Computed properties of Ti6NiAg3Al2 (I4mm)

This crystal was built from Ti3Cu2Al (P4/mmm) by replacing Cu by Ni, then replacing 75% of the Ni by Ag in an ordered pattern.

The geometry is from r2SCAN (our DFT code, 500 eV cutoff) under symmetry constraints. Single-point runs followed with the hybrid HSE06 (our DFT code). Values from PBEsol (our DFT code) follow a separate relaxation.

Computing times, on virtual CPUs of a shared AMD EPYC server
Method | k-points | One run
r2SCAN (our DFT code) | 8×8×8 | 2.2 min on 1 CPU
r2SCAN (VASP) | 8×8×8 | not given
PBEsol (our DFT code) | 8×8×8 | 1.7 min on 1 CPU
r2SCAN+rVV10 (our DFT code) | 8×8×8 | 1.7 min on 1 CPU
HSE06 (our DFT code) | 8×8×8 | 3.5 min on 16 CPUs
HSEsol (our DFT code) | 8×8×8 | 2 min on 16 CPUs
One run is the wall time to compute the 12-atom cell from scratch, at fixed geometry with those k-points, plus any analysis of its bands, orbitals and charges, which differs between methods.

The properties listed below are for a state with no moment on Ni. HSE06 tends to make a metal's bands too wide and its moments too large, so a GGA is often nearer to measurement. The density of states is a broadened average over interpolated bands, and can be 20% or more from the value at the Fermi level itself.

The crystal is tetragonal (I4mm). Its primitive cell in POSCAR format:
Ti6NiAg3Al2
1.0
-2.8227 2.8227 0
-2.8227 -2.8227 0
2.8227 0 12.0155
Al Ti Ag Ni
2 6 3 1
Direct
0.2479 0.7479 0.4959
0.7479 0.2479 0.4957
0.0069 0.0069 0.0137
0.5069 0.5069 0.0137
0.1658 0.1658 0.3315
0.6658 0.6658 0.3315
0.3295 0.3295 0.6589
0.8295 0.8295 0.6589
0.0872 0.5872 0.1745
0.418 0.918 0.8359
0.919 0.419 0.8381
0.5758 0.0758 0.1516

Method | Formation energy (eV/atom) | Volume per atom (Å³) | Bulk modulus (GPa) | Density of states within 0.4 eV of E_F (states/eV per atom)
r2SCAN | −0.128 | 15.96 | n/a | 1.04
HSE06 | n/a | n/a | n/a | 0.81
PBEsol | −0.161 | 15.56 | 126 | 1.08

It has no band gap in r2SCAN, and the states at the Fermi level are mainly Ti d. It has none in HSE06 or HSEsol either. The force field EAM disagrees on the volume per atom, giving 17.10 Å³.

At 0 K, the machine-learned potential MACE-MPA-0 finds no imaginary vibration in a supercell of 48 atoms. Its r2SCAN energy of mixing from Ti3Ni2Al and Ti3Ag2Al in the P4/mmm structure is +54 meV/atom.